Relaxed structures: Cu2ZrSSeTe

In Cu2ZrSSeTe, one Te atom in 4 was replaced by As, Bi or Po. All runs used one cell of 24 atoms, in which the atoms and the lattice relaxed.

As substituting for Te in Cu2ZrSSeTe (P-1), 1 in 4, relaxed in r2SCAN:
24
Lattice="-0.0088 7.7917 0.0191 1.064 3.8774 -6.9397 -9.7567 -1.9369 -0.0458" pbc="T T T"
Zr -6.05 3.839 -6.688
Zr -6.053 7.842 -6.678
S -0.645 3.886 -5.943
S -0.621 7.759 -5.93
Cu -8.067 1.94 -5.802
Cu -8.014 5.834 -5.791
As -4.105 9.732 -5.53
Te -4.031 5.839 -5.415
Se -7.409 3.876 -4.502
Se -7.416 7.788 -4.495
Cu -4.963 3.751 -4.119
Cu -4.973 7.915 -4.103
Cu -3.526 1.942 -3.155
Cu -3.692 5.847 -2.9
Se -1.227 1.96 -2.444
Se -1.323 5.841 -2.376
Te -4.658 0.048 -1.56
Te -4.666 3.85 -1.555
Cu -0.664 3.911 -1.099
Cu -0.718 7.78 -1.103
S -8.08 1.964 -0.956
S -8.144 5.858 -0.993
Zr -2.639 1.955 -0.29
Zr -2.734 5.83 -0.17

As substituting for Te in Cu2ZrSSeTe (P-1), 1 in 4, relaxed in PBEsol:
24
Lattice="-0.0085 7.6769 0.0185 1.0518 3.8206 -6.8241 -9.6647 -1.9086 -0.0481" pbc="T T T"
Zr -6.009 3.785 -6.59
Zr -6.014 7.725 -6.579
S -0.625 3.827 -5.798
S -0.597 7.645 -5.786
Cu -7.985 1.913 -5.716
Cu -7.931 5.749 -5.708
As -4.065 9.589 -5.464
Te -4 5.756 -5.361
Se -7.344 3.821 -4.396
Se -7.353 7.673 -4.388
Cu -4.922 3.706 -4.049
Cu -4.933 7.793 -4.032
Cu -3.502 1.915 -3.08
Cu -3.662 5.759 -2.86
Se -1.207 1.93 -2.438
Se -1.307 5.753 -2.379
Te -4.612 0.044 -1.504
Te -4.621 3.793 -1.5
Cu -0.665 3.853 -1.078
Cu -0.718 7.662 -1.079
S -8.016 1.936 -0.994
S -8.081 5.772 -1.026
Zr -2.597 1.926 -0.276
Zr -2.688 5.742 -0.165

Bi substituting for Te in Cu2ZrSSeTe (P-1), 1 in 4, relaxed in r2SCAN:
24
Lattice="-0.0093 7.8287 0.0186 1.1954 3.8962 -7.1256 -9.8866 -1.9455 0.1167" pbc="T T T"
Zr -6.046 3.903 -6.754
Zr -6.055 7.835 -6.753
S -0.475 3.903 -6.147
S -0.476 7.798 -6.14
Cu -8.02 1.952 -5.861
Cu -8.022 5.862 -5.873
Te -3.987 5.872 -5.471
Bi -3.897 9.774 -5.531
Se -7.409 3.911 -4.575
Se -7.418 7.812 -4.571
Cu -5.016 3.893 -4.047
Cu -5.035 7.832 -4.027
Cu -3.709 1.957 -2.919
Cu -3.682 5.872 -2.914
Se -1.315 1.963 -2.427
Se -1.286 5.876 -2.446
Te -4.714 -0.007 -1.469
Te -4.72 3.92 -1.469
Cu -0.678 3.913 -1.145
Cu -0.693 7.834 -1.135
S -8.216 1.968 -0.87
S -8.24 5.89 -0.849
Zr -2.67 1.956 -0.249
Zr -2.625 5.865 -0.24

Bi substituting for Te in Cu2ZrSSeTe (P-1), 1 in 4, relaxed in PBEsol:
24
Lattice="-0.01 7.7147 0.0193 1.18 3.8385 -7.0248 -9.7847 -1.9161 0.111" pbc="T T T"
Zr -5.997 3.852 -6.667
Zr -6.006 7.715 -6.668
S -0.458 3.843 -6.023
S -0.463 7.684 -6.016
Cu -7.93 1.923 -5.791
Cu -7.938 5.777 -5.799
Bi -3.853 9.633 -5.474
Te -3.948 5.787 -5.424
Se -7.346 3.855 -4.482
Se -7.353 7.696 -4.478
Cu -4.978 3.844 -3.985
Cu -4.994 7.712 -3.967
Cu -3.672 1.929 -2.87
Cu -3.642 5.787 -2.877
Se -1.297 1.934 -2.429
Se -1.265 5.791 -2.448
Te -4.669 -0.011 -1.422
Te -4.675 3.866 -1.422
Cu -0.679 3.854 -1.125
Cu -0.689 7.722 -1.114
S -8.145 1.939 -0.9
S -8.163 5.806 -0.877
Zr -2.633 1.926 -0.24
Zr -2.585 5.781 -0.238

Po substituting for Te in Cu2ZrSSeTe (P-1), 1 in 4, relaxed in r2SCAN:
24
Lattice="0.0019 7.9208 0.0001 1.2176 3.9606 -7.2347 -9.7734 -1.9825 0.1644" pbc="T T T"
Zr -5.923 3.969 -6.782
Zr -5.922 7.91 -6.782
S -0.461 3.956 -6.29
S -0.467 7.923 -6.292
Cu -7.888 1.979 -5.924
Cu -7.902 5.94 -5.932
Te -3.913 5.939 -5.562
Po -3.853 9.9 -5.553
Se -7.332 3.963 -4.636
Se -7.329 7.916 -4.636
Cu -4.969 4 -4.048
Cu -4.967 7.88 -4.049
Cu -3.601 5.939 -2.999
Cu -3.666 1.979 -2.917
Se -1.212 5.941 -2.47
Se -1.254 1.977 -2.442
Te -4.65 -0.02 -1.495
Te -4.649 3.978 -1.495
Cu -0.653 3.952 -1.169
Cu -0.644 7.926 -1.165
S -8.08 1.978 -0.808
S -8.073 5.94 -0.792
Zr -2.64 1.977 -0.283
Zr -2.6 5.942 -0.321

Po substituting for Te in Cu2ZrSSeTe (P-1), 1 in 4, relaxed in PBEsol:
24
Lattice="0.0025 7.8007 0 1.1941 3.9007 -7.1118 -9.6742 -1.9532 0.1462" pbc="T T T"
Zr -5.886 3.911 -6.693
Zr -5.884 7.786 -6.695
S -0.447 3.897 -6.136
S -0.457 7.802 -6.139
Cu -7.805 1.949 -5.844
Cu -7.823 5.85 -5.85
Te -3.876 5.849 -5.498
Po -3.814 9.75 -5.49
Se -7.271 3.903 -4.536
Se -7.268 7.795 -4.536
Cu -4.923 3.937 -3.994
Cu -4.92 7.762 -3.995
Cu -3.636 1.948 -2.868
Cu -3.571 5.849 -2.944
Se -1.196 5.851 -2.466
Se -1.243 1.947 -2.44
Te -4.611 -0.021 -1.451
Te -4.609 3.919 -1.451
Cu -0.66 3.891 -1.146
Cu -0.647 7.807 -1.142
S -8.018 1.948 -0.857
S -8.005 5.85 -0.842
Zr -2.603 1.946 -0.267
Zr -2.559 5.853 -0.306
